Relaxed structures: Cd5STe4

In Cd5STe4, one Te atom in 12 (site 2 of 4) was replaced by P or Se. All runs used one cell of 30 atoms, in which the atoms and the lattice relaxed.

P substituting for Te (site 2 of 4) in Cd5STe4 (Cm), 1 in 12, relaxed in r2SCAN (VASP):
30
Lattice="-6.7397 -3.9123 0.0081 0.0183 7.7929 0.0081 2.2735 -1.3126 -18.5276" pbc="T T T"
Te -4.45 -2.631 -17.738
Te -2.196 1.268 -17.743
Te 0.053 5.169 -17.738
Cd -4.462 -2.636 -14.909
Cd -2.218 1.281 -14.912
Cd 0.052 5.182 -14.909
Te -4.444 -0.038 -13.843
Te 0.041 -0.023 -13.849
Te -2.19 3.868 -13.843
Cd 0.224 -0.129 -10.966
Cd -4.475 0.228 -10.965
Cd -2.435 3.761 -10.965
Te -2.222 -1.319 -10.139
P -4.452 2.571 -10.098
Te 0.031 2.583 -10.139
Cd -4.488 2.591 -7.603
Cd -2.251 -1.303 -7.33
Cd 0.003 2.601 -7.33
Te -4.487 -2.666 -6.312
Te -2.281 1.317 -6.314
Te 0.065 5.219 -6.312
Cd -4.495 -2.617 -3.487
Cd -2.248 1.298 -3.486
Cd 0.019 5.201 -3.487
S -4.483 -0.02 -2.828
S -0.003 0.002 -2.832
S -2.224 3.893 -2.828
Cd -4.488 -0.012 -0.291
Cd -0.004 0.003 -0.294
Cd -2.234 3.893 -0.291

P substituting for Te (site 2 of 4) in Cd5STe4 (Cm), 1 in 12, relaxed in PBEsol (VASP):
30
Lattice="-6.6717 -3.8558 0.0083 0.0034 7.7057 0.0083 2.2568 -1.3029 -18.3593" pbc="T T T"
Te -4.411 -2.589 -17.57
Te -2.185 1.262 -17.578
Te 0.037 5.114 -17.57
Cd -4.416 -2.6 -14.772
Cd -2.202 1.271 -14.779
Cd 0.043 5.125 -14.772
Te -4.41 -0.027 -13.71
Te 0.031 -0.018 -13.718
Te -2.182 3.832 -13.71
Cd 0.219 -0.126 -10.867
Cd -4.433 0.225 -10.862
Cd -2.411 3.726 -10.862
Te -2.203 -1.297 -10.047
P -4.423 2.553 -10.013
Te 0.021 2.556 -10.047
Cd -4.441 2.564 -7.539
Cd -2.217 -1.289 -7.265
Cd 0.008 2.564 -7.265
Te -4.437 -2.634 -6.255
Te -2.262 1.306 -6.256
Te 0.063 5.16 -6.255
Cd -4.446 -2.577 -3.454
Cd -2.223 1.283 -3.453
Cd 0.009 5.139 -3.454
S -4.442 -0.011 -2.807
S -0.003 0.001 -2.812
S -2.211 3.853 -2.807
Cd -4.447 -0.004 -0.292
Cd -0.005 0.003 -0.296
Cd -2.22 3.853 -0.292

Se substituting for Te (site 2 of 4) in Cd5STe4 (Cm), 1 in 12, relaxed in r2SCAN (VASP):
30
Lattice="-6.7844 -3.9167 0.001 -0.0002 7.8338 0.001 2.2656 -1.308 -18.4731" pbc="T T T"
Te -4.519 -2.609 -17.714
Te -2.254 1.302 -17.723
Te 0 5.218 -17.714
Cd -4.519 -2.607 -14.889
Cd -2.251 1.3 -14.897
Cd -0.002 5.217 -14.889
Te -4.517 0.012 -13.856
Te 0.014 -0.008 -13.857
Te -2.269 3.906 -13.856
Cd 0.098 -0.057 -11.025
Cd -4.521 0.112 -11.024
Cd -2.358 3.859 -11.024
Te -2.26 -1.307 -10.086
Se -4.522 2.611 -10.082
Te 0.002 2.611 -10.086
Cd -4.521 2.61 -7.408
Cd -2.26 -1.307 -7.268
Cd 0.002 2.611 -7.268
Te -4.522 -2.641 -6.288
Te -2.284 1.319 -6.288
Te 0.026 5.236 -6.288
Cd -4.524 -2.625 -3.452
Cd -2.269 1.31 -3.452
Cd 0.011 5.23 -3.452
S -4.522 -0.009 -2.832
S -0.007 0.004 -2.823
S -2.253 3.921 -2.832
Cd -4.524 -0.003 -0.285
Cd -0.004 0.002 -0.272
Cd -2.259 3.919 -0.285

Se substituting for Te (site 2 of 4) in Cd5STe4 (Cm), 1 in 12, relaxed in PBEsol (VASP):
30
Lattice="-6.7203 -3.8798 0.001 -0.0001 7.7599 0.001 2.2443 -1.2958 -18.295" pbc="T T T"
Te -4.476 -2.584 -17.542
Te -2.234 1.29 -17.55
Te 0 5.168 -17.542
Cd -2.231 1.288 -14.754
Cd -4.475 -2.583 -14.747
Cd -0.001 5.168 -14.747
Te -4.474 0.01 -13.721
Te 0.014 -0.008 -13.722
Te -2.246 3.87 -13.721
Cd 0.096 -0.055 -10.92
Cd -4.48 0.109 -10.919
Cd -2.334 3.825 -10.919
Te -2.239 -1.294 -9.988
Se -4.479 2.586 -9.985
Te 0.001 2.586 -9.988
Cd -4.479 2.586 -7.336
Cd -2.24 -1.294 -7.199
Cd 0.001 2.586 -7.199
Te -4.479 -2.615 -6.226
Te -2.263 1.306 -6.226
Te 0.025 5.187 -6.226
Cd -4.48 -2.6 -3.415
Cd -2.246 1.296 -3.415
Cd 0.012 5.18 -3.415
S -4.478 -0.01 -2.809
S -0.005 0.003 -2.8
S -2.231 3.883 -2.809
Cd -4.48 -0.002 -0.283
Cd -0.004 0.003 -0.271
Cd -2.239 3.881 -0.283
